Crystal record: BaSrGa10 (P6/mmm)

This crystal was modelled from KAu5 (P6/mmm) by replacing K by Ba, then replacing 50% of the Ba by Sr in an ordered pattern, then replacing Au by Ga.

How was it computed?
We optimised the atoms and lattice with plane-wave PBEsol in Quantum ESPRESSO, keeping the symmetry. For comparison we relaxed it with the machine-learned potential PET-OMAD-S.

Computing times, on virtual CPUs of a shared server
Method | k-points | One run
PBEsol (Quantum ESPRESSO) | 6×6×4 | 3.5 min on 8 CPUs
PET-OMAD-S | n/a | under 1 s on 1 CPU
One run is the wall time to compute the 12-atom cell from scratch, at fixed geometry with those k-points, plus any analysis of its bands, orbitals and charges, which differs between methods.

The density of states is a broadened average over interpolated bands, and can be 20% or more from the value at the Fermi level itself.

Where are the atoms?
Hexagonal, P6/mmm (No. 191), with a = 5.874 Å, c = 8.401 Å
Sr 1a (0, 0, 0)
Ba 1b (0, 0, 1/2)
Ga 2c (1/3, 2/3, 0), 2d (1/3, 2/3, 1/2), 6i (0, 1/2, 0.247)

What does the calculation predict?
Formation energy (eV/atom): PBEsol gives −0.265, PET-OMAD-S gives −0.270
Volume per atom (Å³): PBEsol gives 20.92, PET-OMAD-S gives 21.28
Bulk modulus (GPa): PET-OMAD-S gives 49
Density of states within 0.4 eV of E_F (states/eV per atom): PBEsol gives 0.38

It has no band gap in PBEsol.

What is known of its stability?
At 0 K, PET-OMAD-S finds no imaginary vibration in a supercell of 48 atoms.